Relaxed structures: Ag3Cu3Sn2

In Ag3Cu3Sn2, every Sn atom was replaced by Al, In, Sb or Pb. Each began in the structure of Ag3Cu3Sn2, and the atoms and the lattice relaxed within its symmetry.

Ag3Cu3Sn2 (Pmm2), relaxed in LDA (GPAW):
{"group": "Pmm2", "cell": {"a": 4.425, "b": 5.747, "c": 4.899}, "sites": [["Ag", "1b", 0, 0.5, 0.6866], ["Ag", "2h", 0.5, 0.2408, 0.8497], ["Cu", "1c", 0.5, 0, 0.3198], ["Cu", "2g", 0, 0.2312, 0.1661], ["Sn", "1a", 0, 0, 0.6391], ["Sn", "1d", 0.5, 0.5, 0.323]]}

Ag3Cu3Al2 (Pmm2), relaxed in LDA (GPAW):
{"group": "Pmm2", "cell": {"a": 4.338, "b": 5.423, "c": 4.679}, "sites": [["Ag", "1b", 0, 0.5, 0.6505], ["Ag", "2h", 0.5, 0.2443, 0.8455], ["Al", "1a", 0, 0, 0.6495], ["Al", "1d", 0.5, 0.5, 0.3224], ["Cu", "1c", 0.5, 0, 0.3403], ["Cu", "2g", 0, 0.2378, 0.1732]]}

Ag3Cu3In2 (Pmm2), relaxed in LDA (GPAW):
{"group": "Pmm2", "cell": {"a": 4.461, "b": 5.631, "c": 4.839}, "sites": [["Ag", "1b", 0, 0.5, 0.6799], ["Ag", "2h", 0.5, 0.243, 0.847], ["Cu", "1c", 0.5, 0, 0.3211], ["Cu", "2g", 0, 0.2348, 0.1662], ["In", "1a", 0, 0, 0.6441], ["In", "1d", 0.5, 0.5, 0.3286]]}

Ag3Cu3Pb2 (Pmm2), held on the lattice of Ag3Cu3Sn2, relaxed in LDA (GPAW):
{"group": "Pmm2", "cell": {"a": 4.425, "b": 5.747, "c": 4.899}, "sites": [["Ag", "1b", 0, 0.5, 0.7156], ["Ag", "2h", 0.5, 0.2405, 0.8528], ["Cu", "1c", 0.5, 0, 0.3045], ["Cu", "2g", 0, 0.2273, 0.1552], ["Pb", "1a", 0, 0, 0.6284], ["Pb", "1d", 0.5, 0.5, 0.3354]]}
